Crystal record: Y2Ni4AlSi3 (P-4m2)

The starting structure is a calculated one from the Alexandria database (agm004520356).

We optimised the atoms and lattice with plane-wave r2SCAN in VASP, keeping the symmetry. We then ran the hybrid HSE06 (VASP) on the result. For comparison we relaxed it with the machine-learned potential PET-OMat-S and BEEF-vdW (VASP).

Computing times, on virtual CPUs of a shared Intel Xeon server
Method | k-points | One run
r2SCAN (VASP) | 8×8×3 | not given
r2SCAN (GPAW) | 8×8×3 | 5.8 min on 6 CPUs
BEEF-vdW (VASP) | 8×8×3 | not given
SCAN (VASP) | 8×8×3 | not given
HSE06 (VASP) | 8×8×4 | not given
PET-OMat-S | n/a | under 1 s on 1 CPU
PBEsol+DMFT (w2dynamics) | 10×10×4 | not given
One run is the wall time to compute the 10-atom cell from scratch, at fixed geometry with those k-points, plus any analysis of its bands, orbitals and charges, which differs between methods. HSE06 (VASP) takes its exact exchange from every second k-point along each axis. DMFT's k-points and times are for primitive cells, which can have fewer atoms, and one run covers its bands and all the iterations of its loop.

The properties listed below are for a state with no moment on Ni. HSE06 tends to make a metal's bands too wide and its moments too large, so a GGA is often nearer to measurement. BEEF-vdW is a GGA with nonlocal correlation for dispersion forces, fitted with surface chemistry in mind. The density of states is a broadened average over interpolated bands, and can be 20% or more from the value at the Fermi level itself. The k-mesh alone can make changes of about 3% in the density of states, so its trend here is hardly resolved.

The crystal is tetragonal (P-4m2). Its primitive cell in JSON:
{"lattice_angstrom": [[-3.9484, 0.0, 0.0], [0.0, -3.9484, 0.0], [0.0, 0.0, 9.5986]], "species": ["Al", "Si", "Si", "Si", "Ni", "Ni", "Ni", "Ni", "Y", "Y"], "fractional": [[0.5, 0.5, 0.5], [0.0, 0.0, 0.5], [0.0, 0.5, 0.8736], [0.5, 0.0, 0.1264], [0.0, 0.0, 0.0], [0.5, 0.5, 0.0], [0.0, 0.5, 0.6355], [0.5, 0.0, 0.3645], [0.0, 0.5, 0.2463], [0.5, 0.0, 0.7537]]}

Property | Method and value
Formation energy (eV/atom) | r2SCAN gives −0.849, PET-OMat-S gives −0.820
Volume per atom (Å³) | r2SCAN gives 14.96, PET-OMat-S gives 15.16, BEEF-vdW gives 15.30
Bulk modulus (GPa) | PET-OMat-S gives 131
Density of states at E_F (states/eV per atom) | r2SCAN gives 0.51, HSE06 gives 0.36, BEEF-vdW gives 0.55

It has no band gap in r2SCAN. It has none in HSE06 either. Dynamical mean-field theory (PBEsol+DMFT in w2dynamics; U = 8.5 eV and J = 0.93 eV on Ni d) describes the paramagnet at 600 K. Such results depend on U and J. The paramagnet is a Fermi liquid. It has a mass enhancement of 1.1 and no large unscreened d moment.

At 0 K, PET-OMat-S finds no imaginary vibration in a supercell of 40 atoms.